Relaxed structures: Hf3Si2

The amount of Pd in Hf3Si2 was varied, by putting it in place of one Si atom in cells of 60, 40 and 20 atoms. In each cell the atoms and the lattice relaxed.

Hf3Si2 (P4/mbm), relaxed in BEEF-vdW (VASP):
{"group": "P4/mbm", "cell": {"a": 7.024, "c": 3.659}, "sites": [["Hf", "2a", 0, 0, 0], ["Hf", "4h", 0.1736, 0.6736, 0.5], ["Si", "4g", 0.1236, 0.3764, 0]]}

Hf3Si2 (P4/mbm), relaxed in SCAN (VASP):
{"group": "P4/mbm", "cell": {"a": 6.973, "c": 3.62}, "sites": [["Hf", "2a", 0, 0, 0], ["Hf", "4h", 0.1744, 0.6744, 0.5], ["Si", "4g", 0.1233, 0.3767, 0]]}

Pd substituting for Si in Hf3Si2 (P4/mbm), 4.17% Pd, relaxed in r2SCAN (our DFT code):
{"group": "Imm2", "cell": {"a": 9.929, "b": 21.904, "c": 9.933}, "sites": [["Hf", "4c", 0.2485, 0.5, 0.7483], ["Hf", "4c", 0.2486, 0.5, 0.252], ["Hf", "4d", 0, 0.0833, 0.1749], ["Hf", "4d", 0, 0.0843, 0.831], ["Hf", "4d", 0, 0.2498, 0.8263], ["Hf", "4d", 0, 0.2501, 0.1737], ["Hf", "4d", 0, 0.4164, 0.1727], ["Hf", "4d", 0, 0.4168, 0.8269], ["Hf", "8e", 0.1727, 0.2499, 0.4999], ["Hf", "8e", 0.1734, "5/12", 0.5003], ["Hf", "8e", 0.1762, 0.0842, 0.4963], ["Hf", "8e", 0.2496, 0.3329, 0.7498], ["Hf", "8e", 0.2497, 0.3334, 0.2505], ["Pd", "2a", 0, 0, 0.6247], ["Si", "2a", 0, 0, 0.375], ["Si", "2b", 0, 0.5, 0.3761], ["Si", "2b", 0, 0.5, 0.6237], ["Si", "4c", 0.1232, 0, 0.0008], ["Si", "4c", 0.1243, 0.5, 0.0001], ["Si", "4d", 0, 0.1656, 0.6234], ["Si", "4d", 0, 0.1668, 0.376], ["Si", "4d", 0, 0.3332, 0.6237], ["Si", "4d", 0, 0.3335, 0.3761], ["Si", "8e", 0.1233, 0.3328, 0.9998], ["Si", "8e", 0.124, 0.1672, 0.0006]]}

Pd substituting for Si in Hf3Si2 (P4/mbm), 4.17% Pd, relaxed in PBEsol (our DFT code):
{"group": "Imm2", "cell": {"a": 9.881, "b": 21.668, "c": 9.885}, "sites": [["Hf", "4c", 0.2486, 0.5, 0.7485], ["Hf", "4c", 0.2491, 0.5, 0.2518], ["Hf", "4d", 0, 0.0833, 0.1753], ["Hf", "4d", 0, 0.0845, 0.83], ["Hf", "4d", 0, 0.2499, 0.8255], ["Hf", "4d", 0, 0.2502, 0.1743], ["Hf", "4d", 0, 0.4165, 0.1731], ["Hf", "4d", 0, 0.4168, 0.8265], ["Hf", "8e", 0.1732, 0.25, 0.4999], ["Hf", "8e", 0.1742, 0.4167, 0.5003], ["Hf", "8e", 0.1763, 0.0844, 0.4963], ["Hf", "8e", 0.2496, 0.333, 0.7499], ["Hf", "8e", 0.2499, 0.3334, 0.2505], ["Pd", "2a", 0, 0, 0.6247], ["Si", "2a", 0, 0, 0.3756], ["Si", "2b", 0, 0.5, 0.3759], ["Si", "2b", 0, 0.5, 0.6237], ["Si", "4c", 0.123, 0, 0.0008], ["Si", "4c", 0.1244, 0.5, 0.0003], ["Si", "4d", 0, 0.1658, 0.6233], ["Si", "4d", 0, 0.1668, 0.3758], ["Si", "4d", 0, 0.3333, 0.6237], ["Si", "4d", 0, 0.3336, 0.3761], ["Si", "8e", 0.1233, 0.3327, 0.9998], ["Si", "8e", 0.1239, 0.1672, 0.0007]]}

Pd substituting for Si in Hf3Si2 (P4/mbm), 4.17% Pd, relaxed in BEEF-vdW (VASP):
{"group": "Imm2", "cell": {"a": 9.956, "b": 21.934, "c": 9.963}, "sites": [["Hf", "4c", 0.2483, 0, 0.7478], ["Hf", "4c", 0.2486, 0, 0.2516], ["Hf", "4d", 0, 0.0832, 0.1733], ["Hf", "4d", 0, 0.0836, 0.8271], ["Hf", "4d", 0, 0.2498, 0.8259], ["Hf", "4d", 0, 0.2503, 0.1742], ["Hf", "4d", 0, 0.4154, 0.1684], ["Hf", "4d", 0, 0.4166, 0.8253], ["Hf", "8e", 0.1727, 0.2502, 0.5002], ["Hf", "8e", 0.1738, 0.0833, 0.4996], ["Hf", "8e", 0.1766, 0.4156, 0.5042], ["Hf", "8e", 0.2496, 0.1672, 0.2502], ["Hf", "8e", 0.2498, 0.1666, 0.7495], ["Pd", "2b", 0, 0.5, 0.3749], ["Si", "2a", 0, 0, 0.3762], ["Si", "2a", 0, 0, 0.6237], ["Si", "2b", 0, 0.5, 0.6256], ["Si", "4c", 0.1231, 0.5, 0.9992], ["Si", "4c", 0.1243, 0, 0.9997], ["Si", "4d", 0, 0.1665, 0.6237], ["Si", "4d", 0, 0.1668, 0.3763], ["Si", "4d", 0, 0.3332, 0.6242], ["Si", "4d", 0, 0.3346, 0.3767], ["Si", "8e", 0.1232, 0.1673, 0.0003], ["Si", "8e", 0.124, 0.3327, 0.9992]]}

Pd substituting for Si in Hf3Si2 (P4/mbm), 4.17% Pd, relaxed in HSE06 (our DFT code):
{"group": "Imm2", "cell": {"a": 9.944, "b": 21.987, "c": 9.948}, "sites": [["Hf", "4c", 0.2483, 0, 0.2519], ["Hf", "4c", 0.2483, 0, 0.7478], ["Hf", "4d", 0, 0.0832, 0.1728], ["Hf", "4d", 0, 0.0837, 0.8278], ["Hf", "4d", 0, 0.25, 0.8269], ["Hf", "4d", 0, 0.2503, 0.173], ["Hf", "4d", 0, 0.4159, 0.168], ["Hf", "4d", 0, 0.4168, 0.8253], ["Hf", "8e", 0.1722, 0.2502, 0.5002], ["Hf", "8e", 0.1727, 0.0834, 0.4997], ["Hf", "8e", 0.1759, 0.4159, 0.5038], ["Hf", "8e", 0.2494, 0.1673, 0.2504], ["Hf", "8e", 0.2495, 0.1667, 0.7493], ["Pd", "2b", 0, 0.5, 0.3755], ["Si", "2a", 0, 0, 0.3757], ["Si", "2a", 0, 0, 0.6243], ["Si", "2b", 0, 0.5, 0.6256], ["Si", "4c", 0.1237, 0.5, 0.9991], ["Si", "4c", 0.1249, 0, 0.0001], ["Si", "4d", 0, 0.1666, 0.6244], ["Si", "4d", 0, 0.1669, 0.3758], ["Si", "4d", 0, 0.3333, 0.6245], ["Si", "4d", 0, 0.3347, 0.3759], ["Si", "8e", 0.1239, 0.1672, 0.0003], ["Si", "8e", 0.1246, 0.3328, 0.9994]]}

Pd substituting for Si in Hf3Si2 (P4/mbm), 6.25% Pd, relaxed in r2SCAN (our DFT code):
{"group": "Imm2", "cell": {"a": 9.942, "b": 14.592, "c": 9.947}, "sites": [["Hf", "4c", 0.2484, 0.5, 0.7518], ["Hf", "4c", 0.2489, 0.5, 0.2481], ["Hf", "4d", 0, 0.125, 0.3244], ["Hf", "4d", 0, 0.1265, 0.6699], ["Hf", "4d", 0, 0.3753, 0.6733], ["Hf", "4d", 0, 0.3754, 0.3275], ["Hf", "8e", 0.1737, 0.3754, 0.9997], ["Hf", "8e", 0.1753, 0.126, 0.0037], ["Hf", "8e", 0.2499, 0.2499, 0.7495], ["Pd", "2a", 0, 0, 0.8752], ["Si", "2a", 0, 0, 0.125], ["Si", "2b", 0, 0.5, 0.124], ["Si", "2b", 0, 0.5, 0.8764], ["Si", "4c", 0.123, 0, 0.4991], ["Si", "4c", 0.1247, 0.5, 0.4999], ["Si", "4d", 0, 0.2488, 0.8768], ["Si", "4d", 0, 0.2508, 0.1239], ["Si", "8e", 0.1233, 0.25, 0.4996]]}

Pd substituting for Si in Hf3Si2 (P4/mbm), 6.25% Pd, relaxed in PBEsol (our DFT code):
{"group": "Imm2", "cell": {"a": 9.889, "b": 14.452, "c": 9.895}, "sites": [["Hf", "4c", 0.2485, 0.5, 0.7516], ["Hf", "4c", 0.2494, 0.5, 0.2483], ["Hf", "4d", 0, 0.1251, 0.3239], ["Hf", "4d", 0, 0.1267, 0.6708], ["Hf", "4d", 0, 0.3755, 0.6737], ["Hf", "4d", 0, 0.3755, 0.327], ["Hf", "8e", 0.1744, 0.3755, 0.9996], ["Hf", "8e", 0.1754, 0.1264, 0.0037], ["Hf", "8e", 0.2499, 0.2498, 0.7496], ["Pd", "2a", 0, 0, 0.8754], ["Si", "2a", 0, 0, 0.1245], ["Si", "2b", 0, 0.5, 0.1242], ["Si", "2b", 0, 0.5, 0.8765], ["Si", "4c", 0.1229, 0, 0.4991], ["Si", "4c", 0.1249, 0.5, 0.4998], ["Si", "4d", 0, 0.2491, 0.8768], ["Si", "4d", 0, 0.251, 0.124], ["Si", "8e", 0.1233, 0.25, 0.4995]]}

Pd substituting for Si in Hf3Si2 (P4/mbm), 6.25% Pd, relaxed in BEEF-vdW (VASP):
{"group": "Imm2", "cell": {"a": 9.968, "b": 14.618, "c": 9.977}, "sites": [["Hf", "4c", 0.2485, 0.5, 0.7517], ["Hf", "4c", 0.2486, 0.5, 0.2478], ["Hf", "4d", 0, 0.1252, 0.3244], ["Hf", "4d", 0, 0.1268, 0.6693], ["Hf", "4d", 0, 0.3753, 0.6736], ["Hf", "4d", 0, 0.3756, 0.3272], ["Hf", "8e", 0.1739, 0.3753, 0.9995], ["Hf", "8e", 0.1756, 0.1263, 0.0042], ["Hf", "8e", 0.2498, 0.2496, 0.7496], ["Pd", "2a", 0, 0, 0.8751], ["Si", "2a", 0, 0, 0.1258], ["Si", "2b", 0, 0.5, 0.1237], ["Si", "2b", 0, 0.5, 0.8764], ["Si", "4c", 0.123, 0, 0.4991], ["Si", "4c", 0.1248, 0.5, 0.4999], ["Si", "4d", 0, 0.2485, 0.8769], ["Si", "4d", 0, 0.2509, 0.124], ["Si", "8e", 0.1233, 0.2501, 0.4995]]}

Pd substituting for Si in Hf3Si2 (P4/mbm), 6.25% Pd, relaxed in HSE06 (our DFT code):
{"group": "Imm2", "cell": {"a": 9.961, "b": 14.635, "c": 9.964}, "sites": [["Hf", "4c", 0.2482, 0.5, 0.7521], ["Hf", "4c", 0.2487, 0.5, 0.248], ["Hf", "4d", 0, 0.1249, 0.3246], ["Hf", "4d", 0, 0.1263, 0.6691], ["Hf", "4d", 0, 0.3752, 0.6728], ["Hf", "4d", 0, 0.3752, 0.3281], ["Hf", "8e", 0.1732, 0.3755, 0.9997], ["Hf", "8e", 0.175, 0.1257, 0.0038], ["Hf", "8e", 0.25, 0.25, 0.2494], ["Pd", "2a", 0, 0, 0.8754], ["Si", "2a", 0, 0, 0.1254], ["Si", "2b", 0, 0.5, 0.1245], ["Si", "2b", 0, 0.5, 0.8758], ["Si", "4c", 0.1235, 0, 0.4992], ["Si", "4c", 0.1253, 0.5, 0.4999], ["Si", "4d", 0, 0.2484, 0.8763], ["Si", "4d", 0, 0.2506, 0.1244], ["Si", "8e", 0.1238, 0.25, 0.4997]]}

Pd substituting for Si in Hf3Si2 (P4/mbm), 12.5% Pd, relaxed in r2SCAN (our DFT code):
{"group": "Imm2", "cell": {"a": 7.327, "b": 9.946, "c": 9.971}, "sites": [["Hf", "4c", 0.2457, 0.5, 0.0805], ["Hf", "4c", 0.2492, 0, 0.9243], ["Hf", "4d", 0, 0.2494, 0.5018], ["Hf", "4d", 0, 0.2511, 0.9993], ["Hf", "8e", 0.2466, 0.3245, 0.7466], ["Pd", "2a", 0, 0, 0.3738], ["Si", "2a", 0, 0, 0.125], ["Si", "2b", 0, 0.5, 0.625], ["Si", "2b", 0, 0.5, 0.8729], ["Si", "4d", 0, 0.1221, 0.7508], ["Si", "4d", 0, 0.3753, 0.2517]]}

Pd substituting for Si in Hf3Si2 (P4/mbm), 12.5% Pd, relaxed in PBEsol (our DFT code):
{"group": "Imm2", "cell": {"a": 7.257, "b": 9.894, "c": 9.916}, "sites": [["Hf", "4c", 0.2453, 0, 0.0798], ["Hf", "4c", 0.2493, 0.5, 0.9247], ["Hf", "4d", 0, 0.2486, 0.9992], ["Hf", "4d", 0, 0.251, 0.5017], ["Hf", "8e", 0.2463, 0.1757, 0.7466], ["Pd", "2b", 0, 0.5, 0.374], ["Si", "2a", 0, 0, 0.6247], ["Si", "2a", 0, 0, 0.8726], ["Si", "2b", 0, 0.5, 0.1255], ["Si", "4d", 0, 0.1247, 0.252], ["Si", "4d", 0, 0.378, 0.7509]]}

Pd substituting for Si in Hf3Si2 (P4/mbm), 12.5% Pd, relaxed in BEEF-vdW (VASP):
{"group": "Imm2", "cell": {"a": 7.337, "b": 9.976, "c": 10.007}, "sites": [["Hf", "4c", 0.2445, 0, 0.919], ["Hf", "4c", 0.2493, 0.5, 0.0757], ["Hf", "4d", 0, 0.2487, 0.0009], ["Hf", "4d", 0, 0.2504, 0.498], ["Hf", "8e", 0.2458, 0.1758, 0.2538], ["Pd", "2b", 0, 0.5, 0.6257], ["Si", "2a", 0, 0, 0.1273], ["Si", "2a", 0, 0, 0.3752], ["Si", "2b", 0, 0.5, 0.8755], ["Si", "4d", 0, 0.125, 0.7478], ["Si", "4d", 0, 0.3782, 0.2492]]}

Pd substituting for Si in Hf3Si2 (P4/mbm), 12.5% Pd, relaxed in SCAN (VASP):
{"group": "Imm2", "cell": {"a": 7.275, "b": 9.886, "c": 9.904}, "sites": [["Hf", "4c", 0.2465, 0, 0.9212], ["Hf", "4c", 0.2491, 0.5, 0.0749], ["Hf", "4d", 0, 0.2487, 0.0008], ["Hf", "4d", 0, 0.2513, 0.4984], ["Hf", "8e", 0.2472, 0.1758, 0.2531], ["Pd", "2b", 0, 0.5, 0.6255], ["Si", "2a", 0, 0, 0.1276], ["Si", "2a", 0, 0, 0.3749], ["Si", "2b", 0, 0.5, 0.8741], ["Si", "4d", 0, 0.1242, 0.7486], ["Si", "4d", 0, 0.3779, 0.249]]}

Pd substituting for Si in Hf3Si2 (P4/mbm), 12.5% Pd, relaxed in HSE06 (our DFT code):
{"group": "Imm2", "cell": {"a": 7.351, "b": 9.963, "c": 9.989}, "sites": [["Hf", "4c", 0.2459, 0, 0.0814], ["Hf", "4c", 0.2492, 0.5, 0.9238], ["Hf", "4d", 0, 0.2491, 0.9993], ["Hf", "4d", 0, 0.251, 0.5018], ["Hf", "8e", 0.2463, 0.1751, 0.7466], ["Pd", "2b", 0, 0.5, 0.373], ["Si", "2a", 0, 0, 0.6245], ["Si", "2a", 0, 0, 0.8739], ["Si", "2b", 0, 0.5, 0.1244], ["Si", "4d", 0, 0.1253, 0.2516], ["Si", "4d", 0, 0.3775, 0.751]]}
